Computed properties of Mo4WRu (P4/mmm)

This crystal was derived from Ta4WRu (P4/mmm) by replacing Ta by Mo.

Our DFT code relaxed the cell in r2SCAN, with our DFT code's soft PAW datasets, plane waves to 500 eV, Gaussian smearing of 0.1 eV. A copy was also relaxed with PBEsol (our DFT code).

Computing times, on virtual CPUs of a shared Intel Xeon server
Method | k-points | One run
r2SCAN (our DFT code) | 11×11×4 | 45 s on 1 CPU
PBEsol (our DFT code) | 11×11×4 | 33 s on 1 CPU
OFR2 (VASP) | 11×11×4 | not given
TPSS (VASP) | 11×11×4 | not given
HSE12s (our DFT code) | 9×9×3 | 2 min on 2 CPUs
HSE06 (our DFT code) | 9×9×3 | 81 s on 2 CPUs
One run is the wall time to compute the 6-atom cell from scratch, at fixed geometry with those k-points, plus any analysis of its bands, orbitals and charges, which differs between methods.

A machine-learned potential finds that this structure, once disturbed, distorts and gains at least 15 meV per atom. The plasma energy is the unscreened one, from the bands' slopes on the Fermi surface, which was sampled on a fine grid of its own, and not on the k-mesh. It is not the plasmon's energy, which is shifted by transitions between bands. Among metals that have been measured, Drude fits to optical data mostly come within 10% of such values for simple and noble metals. They are up to about 40% lower for transition metals and their compounds, and lower still for strongly correlated ones. The mean over directions is a root mean square. Spin-orbit coupling can matter with W: in tests on metals with 5d elements, it lowered the plasma energy by 5% typically and 17% at most. The product ρλ of resistivity and mean free path follows from the Fermi surface alone, which was sampled on a fine grid of its own, and not on the k-mesh. It assumes one mean free path λ for all electrons, and gives neither ρ nor λ by itself. The smaller it is, the less resistivity a thin film's or wire's surfaces add. As a guide to real films it is rough: among metals that have been measured, fits to resistivity against thickness match it for some, and are larger for most, at times tenfold. The mean over directions is a harmonic one, and can be far from the value in any one direction: here the values in the basal plane and along c differ by a factor of up to 1.8. Spin-orbit coupling can matter with W: in tests on W and Pt, it raised ρλ by 10 to 25%.

The crystal is tetragonal (P4/mmm). Its primitive cell in fractional coordinates:
a, b, c = 3.138, 3.138, 9.388 Å; α, β, γ = 90°, 90°, 90°
Ru 0.5 0.5 0.5
Mo 0 0 0.3302
Mo 0 0 0.6698
Mo 0.5 0.5 0.1695
Mo 0.5 0.5 0.8305
W 0 0 0

Property | Method and value
Formation energy (eV/atom) | r2SCAN gives 0.108, PBEsol gives 0.108
Volume per atom (Å³) | r2SCAN gives 15.40, PBEsol gives 15.14
Drude plasma energy (mean over directions), in eV | r2SCAN gives 5.14, PBEsol gives 5.11
Resistivity times mean free path, ρλ (mean over directions), in 10⁻¹⁶ Ω m² | r2SCAN gives 9.08, PBEsol gives 8.82

It has no band gap in r2SCAN, and the states at the Fermi level are mainly Mo d and Ru d. It has none in HSE12s or HSE06 either.

At 0 K, PBEsol finds no imaginary vibration at the zone centre, though the machine-learned potential MACE-MPA-0 finds it unstable, with imaginary vibration in a supercell of 24 atoms (down to 94i cm⁻¹). In r2SCAN it is unstable against its elements.